Relaxed structures: Nb2Fe

Films of Nb2Fe with (100) faces were cut to different thicknesses. Each has the bulk's composition, and bare surfaces. The in-plane lattice was held at the bulk's, and all atoms relaxed.

The (100) surface of Nb2Fe (I4/mcm), 6.0 Å film, spin-polarized, relaxed in r2SCAN:
12
Lattice="5.9993 0 0 0 5.1829 0 0 0 17.9417" pbc="T T F"
Nb 5.138 0 6.821
Nb 0.861 2.591 6.821
Fe 3 1.296 7.074
Fe 3 3.887 7.074
Nb 0.95 0 8.584
Nb 5.05 2.591 8.584
Nb 3.949 0 9.358
Nb 2.05 2.591 9.358
Fe 0 1.296 10.868
Fe 0 3.887 10.868
Nb 2.139 0 11.121
Nb 3.86 2.591 11.121

The (100) surface of Nb2Fe (I4/mcm), 6.0 Å film, spin-polarized, relaxed in PBEsol:
12
Lattice="5.9797 0 0 0 5.1007 0 0 0 17.9417" pbc="T T F"
Nb 4.855 0 6.739
Nb 1.124 2.55 6.739
Fe 2.99 1.275 7.38
Fe 2.99 3.826 7.38
Nb 0.973 0 8.451
Nb 5.007 2.55 8.451
Nb 3.963 0 9.491
Nb 2.017 2.55 9.491
Fe 0 1.275 10.562
Fe 0 3.826 10.562
Nb 1.865 0 11.203
Nb 4.114 2.55 11.203

The (100) surface of Nb2Fe (I4/mcm), 9.0 Å film, spin-polarized, relaxed in r2SCAN:
18
Lattice="5.9993 0 0 0 5.1829 0 0 0 20.9315" pbc="T T F"
Nb 4.977 0 6.627
Nb 1.022 2.591 6.627
Fe 3 1.296 7.345
Fe 3 3.887 7.345
Nb 0.944 0 8.433
Nb 5.055 2.591 8.433
Nb 3.999 0 9.483
Nb 2.001 2.591 9.483
Fe 0 1.296 10.466
Fe 0 3.887 10.466
Nb 2.001 0 11.448
Nb 3.999 2.591 11.448
Nb 5.055 0 12.498
Nb 0.944 2.591 12.498
Fe 3 1.296 13.586
Fe 3 3.887 13.586
Nb 1.022 0 14.304
Nb 4.977 2.591 14.304

The (100) surface of Nb2Fe (I4/mcm), 9.0 Å film, spin-polarized, relaxed in PBEsol:
18
Lattice="5.9797 0 0 0 5.1007 0 0 0 20.9315" pbc="T T F"
Nb 4.83 0 6.68
Nb 1.149 2.55 6.68
Fe 2.99 1.275 7.438
Fe 2.99 3.826 7.438
Nb 0.939 0 8.438
Nb 5.041 2.55 8.438
Nb 3.974 0 9.498
Nb 2.005 2.55 9.498
Fe 0 1.275 10.466
Fe 0 3.826 10.466
Nb 2.005 0 11.433
Nb 3.974 2.55 11.433
Nb 5.041 0 12.494
Nb 0.939 2.55 12.494
Fe 2.99 1.275 13.494
Fe 2.99 3.826 13.494
Nb 1.149 0 14.251
Nb 4.83 2.55 14.251

The (100) surface of Nb2Fe (I4/mcm), 12.0 Å film, relaxed in r2SCAN:
24
Lattice="5.9993 0 0 0 5.1829 0 0 0 23.9213" pbc="T T F"
Nb 4.8 0 6.641
Nb 1.199 2.591 6.641
Fe 3 1.296 7.464
Fe 3 3.887 7.464
Nb 0.933 0 8.414
Nb 5.066 2.591 8.414
Nb 3.991 0 9.457
Nb 2.009 2.591 9.457
Fe 0 1.296 10.53
Fe 0 3.887 10.53
Nb 1.975 0 11.419
Nb 4.025 2.591 11.419
Nb 4.974 0 12.502
Nb 1.025 2.591 12.502
Fe 3 1.296 13.391
Fe 3 3.887 13.391
Nb 0.991 0 14.464
Nb 5.008 2.591 14.464
Nb 3.933 0 15.507
Nb 2.066 2.591 15.507
Fe 0 1.296 16.457
Fe 0 3.887 16.457
Nb 1.801 0 17.28
Nb 4.199 2.591 17.28

The (100) surface of Nb2Fe (I4/mcm), 12.0 Å film, relaxed in PBEsol:
24
Lattice="5.9797 0 0 0 5.1007 0 0 0 23.9213" pbc="T T F"
Nb 4.843 0 6.698
Nb 1.136 2.55 6.698
Fe 2.99 1.275 7.438
Fe 2.99 3.826 7.438
Nb 0.949 0 8.442
Nb 5.03 2.55 8.442
Nb 3.965 0 9.472
Nb 2.014 2.55 9.472
Fe 0 1.275 10.528
Fe 0 3.826 10.528
Nb 1.987 0 11.421
Nb 3.993 2.55 11.421
Nb 4.976 0 12.501
Nb 1.003 2.55 12.501
Fe 2.99 1.275 13.393
Fe 2.99 3.826 13.393
Nb 0.976 0 14.45
Nb 5.004 2.55 14.45
Nb 3.939 0 15.479
Nb 2.04 2.55 15.479
Fe 0 1.275 16.483
Fe 0 3.826 16.483
Nb 1.854 0 17.223
Nb 4.126 2.55 17.223
